Relaxed structures: Tl3VSe4

In Tl3VSe4, a fraction x of the Se atoms was replaced by S. Every composition used one cell of 8 atoms with 4 of these sites, and the atoms and the lattice relaxed.

Tl3VSe2S2 (Fmm2), relaxed in PBEsol (Quantum ESPRESSO):
{"group": "Fmm2", "cell": {"a": 10.383, "b": 10.917, "c": 7.574}, "sites": [["S", "8d", 0.1665, 0, 0.158], ["Se", "8c", 0, 0.173, 0.8224], ["Tl", "4a", 0, 0, 0.4814], ["Tl", "8b", 0.25, 0.25, 0.0328], ["V", "4a", 0, 0, 0.9922]]}

Tl3VS4 (I-43m), relaxed in PBEsol (Quantum ESPRESSO):
{"group": "I-43m", "cell": {"a": 7.43}, "sites": [["S", "8c", 0.1669, 0.1669, 0.1669], ["Tl", "6b", 0, 0, 0.5], ["V", "2a", 0, 0, 0]]}
